Crystal record: KFeS3 (R-3m)

This crystal was modelled from LiRuO3 (R-3) by replacing O by S, then replacing Li by K, then replacing Ru by Fe.

Method
Structure relaxed by r2SCAN in the program VASP. Relaxed separately: PBEsol (GPAW), the machine-learned potential PET-OMat-S and r2SCAN-L (VASP).

Computing times, on virtual CPUs of a shared Intel Xeon server
Method | k-points | One run
r2SCAN (VASP) | 5×5×5 | not given
r2SCAN (GPAW) | 5×5×5 | 9.2 min on 6 CPUs
PBEsol (GPAW) | 5×5×5 | 2.9 min on 2 CPUs
r2SCAN-L (VASP) | 5×5×5 | not given
MS2 (GPAW) | 5×5×5 | 8.9 min on 2 CPUs
HSE06 (Quantum ESPRESSO) | 3×3×3 | not given
PET-OMat-S | n/a | under 1 s on 1 CPU
PBEsol+DMFT (w2dynamics) | 6×6×6 | not given
One run is the wall time to compute the 10-atom cell from scratch, at fixed geometry with those k-points, plus any analysis of its bands, orbitals and charges, which differs between methods. DMFT's k-points and times are for primitive cells, which can have fewer atoms, and one run covers its bands and all the iterations of its loop.

The properties listed below are for a state with no moment on Fe. The formation energy's elemental references include the S8 molecule. r2SCAN-L is an orbital-free form of r2SCAN, which takes the density's Laplacian in place of the kinetic energy density.

Structure
data_KFeS3
_symmetry_space_group_name_H-M 'R-3m'
_symmetry_Int_Tables_number 166
_cell_length_a 6.072
_cell_length_b 6.072
_cell_length_c 20.096
_cell_angle_alpha 90
_cell_angle_beta 90
_cell_angle_gamma 120
loop_
_atom_site_label
_atom_site_fract_x
_atom_site_fract_y
_atom_site_fract_z
K1 0 0 0.119
S1 0.5011 0.0021 0.068
Fe1 0 0 0.3343

Fe has 6 S at 2.22 to 2.23 Å.

Properties
Property | r2SCAN | PBEsol | PET-OMat-S | r2SCAN-L
Formation energy (eV/atom) | −0.520 | −0.600 | −0.502 | −0.598
Volume per atom (Å³) | 21.39 | 20.79 | 22.55 | 21.24
Bulk modulus (GPa) | 38 | 34 | 30 | n/a
Shear modulus (GPa) | 16 | 14 | 7 | n/a
Debye temperature from elasticity (K) | 276 | 261 | 191 | n/a

It has no band gap in r2SCAN. Dynamical mean-field theory (PBEsol+DMFT in w2dynamics; U = 6.6 eV and J = 0.82 eV on Fe d; a static U of 3 eV on S p) describes the paramagnet at 600 K. Such results depend on U and J, and some true Mott insulators stay metals. The paramagnet is a semimetal, or has a gap too narrow to survive at this temperature. It has no large unscreened d moment.

Stability
At 0 K, PBEsol finds no imaginary vibration at the zone centre.